Computed properties of K2CoNiO4 (P-3m1)

This crystal was built from Na2CoNiO4 (P-3m1; itself made from NaCoO2 by substitution) by replacing Na by K.

We optimised the atoms and lattice with plane-wave PBE in VASP, keeping the symmetry. We then ran rSCAN (VASP) on the result. For comparison we relaxed it with the machine-learned potential SevenNet-0.

Computing times, on virtual CPUs of a shared server
Method | k-points | One run
PBE (VASP) | 15×15×4 | 10 min on 8 CPUs
rSCAN (VASP) | 15×15×4 | 35 min on 12 CPUs
SevenNet-0 | n/a | under 1 s on 1 CPU
One run is the wall time to compute the 8-atom cell from scratch, at fixed geometry with those k-points, plus any analysis of its bands, orbitals and charges, which differs between methods.

The density of states is a broadened average over interpolated bands, and can be 20% or more from the value at the Fermi level itself. The orbitals' densities at the program's own Fermi level add up to more than the PBE density of states. Two such values in three are over 10% too low, and some by half. PBE often misses the gap of magnetic compounds like this one. The spins were started parallel, and another order may lie lower.

The crystal is trigonal (P-3m1). Its primitive cell in fractional coordinates:
a, b, c = 3.047, 3.047, 11.634 Å; α, β, γ = 90°, 90°, 120°
O 0.3333 0.6667 0.4172
O 0.6667 0.3333 0.5828
O 0.6667 0.3333 0.9204
O 0.3333 0.6667 0.0796
K 0.6667 0.3333 0.2485
K 0.3333 0.6667 0.7515
Co 0 0 0
Ni 0 0 0.5

Property | PBE | SevenNet-0 | rSCAN
Formation energy (eV/atom) | −1.067 | n/a | n/a
Spin moment per atom (μB) | 0.13 | n/a | 0.63
Volume per atom (Å³) | 11.69 | 12.42 | n/a
Density of states at E_F (states/eV per atom) | 0.29 | n/a | 0.27

It has no band gap in PBE, and the states at the Fermi level are mainly Ni d, O p and Co d.

At 0 K, SevenNet-0 finds it unstable against strain.